Relaxed structures: GeS

The amount of Sb in a sheet of GeS was varied, by putting it in place of one Ge atom in cells of 36, 16 and 8 atoms. In each cell the atoms and the in-plane lattice relaxed.

Sb substituting for Ge in a sheet of GeS, 5.56% Sb, relaxed in PBEsol (GPAW):
36
Lattice="11.0374 0 0 0 12.3713 0 0 0 15.6827" pbc="T T F"
Sb 0.92 1.697 6.515
Ge 4.591 1.599 6.597
Ge 8.286 1.599 6.597
Ge 4.63 5.784 6.638
Ge 8.247 5.784 6.638
S 2.737 4.091 6.7
S 6.438 4.051 6.683
S 10.14 4.091 6.7
Ge 0.92 5.833 6.653
S 6.438 8.128 6.725
S 2.772 8.163 6.73
S 10.105 8.163 6.73
Ge 0.92 9.865 6.655
Ge 4.591 9.856 6.651
Ge 8.286 9.856 6.651
S 2.793 12.165 6.659
S 10.084 12.165 6.659
S 6.438 12.307 6.71
S 0.92 2.02 8.925
S 4.579 1.988 8.946
S 8.297 1.988 8.946
Ge 2.813 3.725 9.048
Ge 6.438 3.672 9.028
Ge 10.064 3.725 9.048
S 4.605 6.072 9.005
S 8.272 6.072 9.005
S 0.92 6.151 9.007
S 0.92 10.206 9.012
S 4.622 10.232 9.01
S 8.255 10.232 9.01
Ge 2.777 11.88 9.047
Ge 10.1 11.88 9.047
Ge 2.787 7.797 9.086
Ge 6.438 7.786 9.075
Ge 10.09 7.797 9.086
Ge 6.438 11.946 9.068

Sb substituting for Ge in a sheet of GeS, 5.56% Sb, relaxed in PBE (CP2K):
36
Lattice="10.9689 0 0 0 13.5961 0 0 0 15.6827" pbc="T T F"
Sb 0.914 1.833 6.446
Ge 4.539 1.622 6.487
Ge 8.258 1.622 6.487
Ge 4.583 6.245 6.522
Ge 8.214 6.245 6.522
Ge 0.914 6.307 6.565
Ge 0.914 10.744 6.588
Ge 4.565 10.735 6.571
Ge 8.232 10.735 6.571
S 6.399 4.569 6.738
S 2.761 13.48 6.745
S 10.036 13.48 6.745
S 6.399 0.002 6.792
S 2.72 4.594 6.774
S 10.077 4.594 6.774
S 2.748 9.078 6.83
S 6.399 9.067 6.834
S 10.049 9.078 6.83
S 4.551 2.289 8.837
S 8.246 2.289 8.837
S 0.914 2.362 8.88
S 0.914 6.836 8.931
S 4.57 6.775 8.902
S 8.227 6.775 8.902
S 4.58 11.331 8.941
S 8.217 11.331 8.941
S 0.914 11.318 8.956
Ge 6.399 3.927 9.085
Ge 2.81 4.002 9.129
Ge 9.987 4.002 9.129
Ge 2.75 12.965 9.145
Ge 10.047 12.965 9.145
Ge 6.399 8.442 9.178
Ge 2.774 8.458 9.185
Ge 10.023 8.458 9.185
Ge 6.399 13.006 9.16

Sb substituting for Ge in a sheet of GeS, 12.5% Sb, spin-polarized, relaxed in PBEsol (GPAW):
16
Lattice="0 -8.607 0 7.16 4.3035 0 0 0 15.6827" pbc="T T F"
Sb 0.895 -6.885 6.533
Ge 0.895 -2.582 6.645
Ge 4.513 -2.617 6.612
Ge 4.437 1.687 6.612
S 6.242 -4.484 6.715
S 2.689 -4.321 6.739
S 2.708 -0.18 6.715
S 6.261 -0.018 6.739
S 0.895 -6.442 8.931
S 0.895 -2.259 9.002
S 4.496 -2.219 8.955
S 4.454 2.084 8.955
Ge 2.728 -4.727 9.076
Ge 2.691 -0.555 9.08
Ge 6.222 -0.423 9.076
Ge 6.259 3.749 9.08

Sb substituting for Ge in a sheet of GeS, 12.5% Sb, spin-polarized, relaxed in PBE (CP2K):
16
Lattice="0 -9.2369 0 7.2282 4.6185 0 0 0 15.6827" pbc="T T F"
Sb 0.904 -7.375 6.46
Ge 4.584 -2.91 6.534
Ge 4.451 1.709 6.534
Ge 0.904 -2.87 6.574
S 6.309 -4.719 6.771
S 2.712 -4.571 6.796
S 2.726 -0.1 6.771
S 6.323 0.047 6.796
S 0.904 -6.828 8.904
S 0.904 -2.349 8.945
S 4.553 -2.306 8.898
S 4.483 2.313 8.898
Ge 2.761 -5.166 9.148
Ge 2.715 -0.676 9.14
Ge 6.275 -0.548 9.148
Ge 6.32 3.943 9.14

Sb substituting for Ge in a sheet of GeS, 25% Sb, relaxed in PBEsol (GPAW):
8
Lattice="-3.6264 4.3404 0 -3.6264 -4.3404 0 0 0 15.6827" pbc="T T F"
Ge -2.72 1.539 6.615
Sb -2.72 -2.395 6.683
S -4.469 -0.261 6.656
S -0.971 -0.261 6.656
S -2.72 2.069 8.944
Ge -4.644 -0.439 9.026
Ge -0.796 -0.439 9.026
S -2.72 -2.018 9.124

Sb substituting for Ge in a sheet of GeS, 25% Sb, relaxed in LDA (Quantum ESPRESSO):
8
Lattice="-3.5867 4.3052 0 -3.5867 -4.3052 0 0 0 15.6827" pbc="T T F"
Ge -2.69 1.534 6.626
Sb -2.69 -2.384 6.671
S -4.427 -0.254 6.67
S -0.953 -0.254 6.67
S -2.69 2.051 8.939
Ge -4.588 -0.436 9.024
Ge -0.792 -0.436 9.024
S -2.69 -2.008 9.108

Sb substituting for Ge in a sheet of GeS, 25% Sb, relaxed in SCAN (VASP):
8
Lattice="-3.63 4.5169 0 -3.63 -4.5169 0 0 0 15.6827" pbc="T T F"
Ge -2.723 1.509 6.555
Sb -2.723 -2.432 6.668
S -4.48 -0.197 6.703
S -0.965 -0.197 6.703
S -2.723 2.184 8.871
S -2.723 -2.073 9.116
Ge -4.674 -0.544 9.058
Ge -0.771 -0.544 9.058

Sb substituting for Ge in a sheet of GeS, 25% Sb, relaxed in rSCAN (GPAW):
8
Lattice="-3.6149 4.5488 0 -3.6149 -4.5488 0 0 0 15.6827" pbc="T T F"
Ge -2.711 1.516 6.542
Sb -2.711 -2.424 6.637
S -4.458 -0.178 6.729
S -0.965 -0.178 6.729
S -2.711 2.223 8.853
S -2.711 -2.125 9.08
Ge -4.634 -0.573 9.081
Ge -0.788 -0.573 9.081

Sb substituting for Ge in a sheet of GeS, 25% Sb, relaxed in PBE (CP2K):
8
Lattice="-3.742 4.4818 0 -3.742 -4.4818 0 0 0 15.6827" pbc="T T F"
Ge -2.807 1.56 6.543
Sb -2.807 -2.439 6.611
S -4.595 -0.199 6.689
S -1.018 -0.199 6.689
S -2.807 2.191 8.906
S -2.807 -2.136 9.112
Ge -4.767 -0.528 9.09
Ge -0.846 -0.528 9.09
